Ta2Co3Ir (R-3m)

This crystal was derived from TiCo2 (Fd-3m) by replacing 25% of the Co by Ir in an ordered pattern, then replacing Ti by Ta.

The geometry is from r2SCAN (VASP, 450 eV cutoff) under symmetry constraints. Single-point runs followed with PBEsol+SOC (VASP). Values from PBEsol (VASP) follow a separate relaxation.

Computing times, on virtual CPUs of a shared AMD EPYC server
Method | k-points | One run
r2SCAN (VASP) | 11×11×11 | not given
r2SCAN (GPAW) | 11×11×11 | 11 min on 8 CPUs
PBEsol (VASP) | 11×11×11 | not given
PBEsol+SOC (VASP) | 11×11×11 | not given
SCAN (VASP) | 11×11×11 | not given
MS-B86bl (VASP) | 11×11×11 | not given
One run is the wall time to compute the 6-atom cell from scratch, at fixed geometry with those k-points, plus any analysis of its bands, orbitals and charges, which differs between methods.

A machine-learned potential finds that this structure, once disturbed, distorts and gains at least 14 meV per atom. r2SCAN tends to overstate a metal's moments. The density of states is a broadened average over interpolated bands, and can be 20% or more from the value at the Fermi level itself. The spins were started parallel, and another order may lie lower.

data_Ta2Co3Ir
_symmetry_space_group_name_H-M 'R-3m'
_symmetry_Int_Tables_number 166
_cell_length_a 4.714
_cell_length_b 4.714
_cell_length_c 12.819
_cell_angle_alpha 90
_cell_angle_beta 90
_cell_angle_gamma 120
loop_
_atom_site_label
_atom_site_fract_x
_atom_site_fract_y
_atom_site_fract_z
Ta1 0 0 0.1145
Ir1 0 0 0.5
Co1 0 0.5 0

At 0 K, the machine-learned potential PET-OMat-S finds it unstable, with imaginary vibration at the zone centre (down to 75i cm⁻¹).

Formation energy (eV/atom): r2SCAN gives −0.267, PBEsol gives −0.315
Spin moment per atom (μB): r2SCAN gives 0.77, PBEsol gives 0.24, PBEsol+SOC gives 0.33
Volume per atom (Å³): r2SCAN gives 13.70, PBEsol gives 13.11
Density of states at E_F (states/eV per atom): r2SCAN gives 0.92, PBEsol gives 1.34, PBEsol+SOC gives 1.34

It has no band gap in r2SCAN, and the states at the Fermi level are mainly Co d and Ta d.